Relaxed structures: UPtSn

In UPtSn, every U atom was replaced by Ti, Mn, Y or La. Each began in the structure of UPtSn, and the atoms and the lattice relaxed within its symmetry.

UPtSn (F-43m), spin-polarized, relaxed in PBEsol:
{"group": "F-43m", "cell": {"a": 6.568}, "sites": [["Pt", "4c", 0.25, 0.25, 0.25], ["Sn", "4b", 0, 0, 0.5], ["U", "4a", 0, 0, 0]]}

UPtSn (F-43m), spin-polarized, relaxed in LDA:
{"group": "F-43m", "cell": {"a": 6.522}, "sites": [["Pt", "4c", 0.25, 0.25, 0.25], ["Sn", "4b", 0, 0, 0.5], ["U", "4a", 0, 0, 0]]}

UPtSn (F-43m), spin-polarized, relaxed in r2SCAN:
{"group": "F-43m", "cell": {"a": 6.665}, "sites": [["Pt", "4c", 0.25, 0.25, 0.25], ["Sn", "4b", 0, 0, 0.5], ["U", "4a", 0, 0, 0]]}

UPtSn (F-43m), spin-polarized, relaxed in HSE06:
{"group": "F-43m", "cell": {"a": 6.661}, "sites": [["Pt", "4c", 0.25, 0.25, 0.25], ["Sn", "4b", 0, 0, 0.5], ["U", "4a", 0, 0, 0]]}

UPtSn (F-43m), spin-polarized, relaxed in HSE03:
{"group": "F-43m", "cell": {"a": 6.663}, "sites": [["Pt", "4c", 0.25, 0.25, 0.25], ["Sn", "4b", 0, 0, 0.5], ["U", "4a", 0, 0, 0]]}

TiPtSn (F-43m), relaxed in HSE06:
{"group": "F-43m", "cell": {"a": 6.167}, "sites": [["Pt", "4c", 0.25, 0.25, 0.25], ["Sn", "4b", 0, 0, 0.5], ["Ti", "4a", 0, 0, 0]]}

TiPtSn (F-43m), relaxed in HSE03:
{"group": "F-43m", "cell": {"a": 6.173}, "sites": [["Pt", "4c", 0.25, 0.25, 0.25], ["Sn", "4b", 0, 0, 0.5], ["Ti", "4a", 0, 0, 0]]}

MnPtSn (F-43m), spin-polarized, relaxed in HSE06:
{"group": "F-43m", "cell": {"a": 6.248}, "sites": [["Mn", "4a", 0, 0, 0], ["Pt", "4c", 0.25, 0.25, 0.25], ["Sn", "4b", 0, 0, 0.5]]}

MnPtSn (F-43m), spin-polarized, relaxed in HSE03:
{"group": "F-43m", "cell": {"a": 6.252}, "sites": [["Mn", "4a", 0, 0, 0], ["Pt", "4c", 0.25, 0.25, 0.25], ["Sn", "4b", 0, 0, 0.5]]}

YPtSn (F-43m), relaxed in PBEsol:
{"group": "F-43m", "cell": {"a": 6.566}, "sites": [["Pt", "4c", 0.25, 0.25, 0.25], ["Sn", "4b", 0, 0, 0.5], ["Y", "4a", 0, 0, 0]]}

YPtSn (F-43m), relaxed in LDA:
{"group": "F-43m", "cell": {"a": 6.512}, "sites": [["Pt", "4c", 0.25, 0.25, 0.25], ["Sn", "4b", 0, 0, 0.5], ["Y", "4a", 0, 0, 0]]}

YPtSn (F-43m), relaxed in HSE06:
{"group": "F-43m", "cell": {"a": 6.611}, "sites": [["Pt", "4c", 0.25, 0.25, 0.25], ["Sn", "4b", 0, 0, 0.5], ["Y", "4a", 0, 0, 0]]}

LaPtSn (F-43m), unstable to distortion according to a learned potential, relaxed in PBEsol:
{"group": "F-43m", "cell": {"a": 6.787}, "sites": [["La", "4a", 0, 0, 0], ["Pt", "4c", 0.25, 0.25, 0.25], ["Sn", "4b", 0, 0, 0.5]]}

LaPtSn (F-43m), unstable to distortion according to a learned potential, relaxed in HSE06:
{"group": "F-43m", "cell": {"a": 6.855}, "sites": [["La", "4a", 0, 0, 0], ["Pt", "4c", 0.25, 0.25, 0.25], ["Sn", "4b", 0, 0, 0.5]]}

MnPtSn (F-43m), held on the lattice of UPtSn, spin-polarized, relaxed in PBEsol:
{"group": "F-43m", "cell": {"a": 6.568}, "sites": [["Mn", "4a", 0, 0, 0], ["Pt", "4c", 0.25, 0.25, 0.25], ["Sn", "4b", 0, 0, 0.5]]}

MnPtSn (F-43m), held on the lattice of UPtSn, spin-polarized, relaxed in r2SCAN:
{"group": "F-43m", "cell": {"a": 6.665}, "sites": [["Mn", "4a", 0, 0, 0], ["Pt", "4c", 0.25, 0.25, 0.25], ["Sn", "4b", 0, 0, 0.5]]}

MnPtSn (F-43m), held on the lattice of UPtSn, spin-polarized, relaxed in HSE06:
{"group": "F-43m", "cell": {"a": 6.661}, "sites": [["Mn", "4a", 0, 0, 0], ["Pt", "4c", 0.25, 0.25, 0.25], ["Sn", "4b", 0, 0, 0.5]]}

MnPtSn (F-43m), held on the lattice of UPtSn, spin-polarized, relaxed in HSE03:
{"group": "F-43m", "cell": {"a": 6.662}, "sites": [["Mn", "4a", 0, 0, 0], ["Pt", "4c", 0.25, 0.25, 0.25], ["Sn", "4b", 0, 0, 0.5]]}
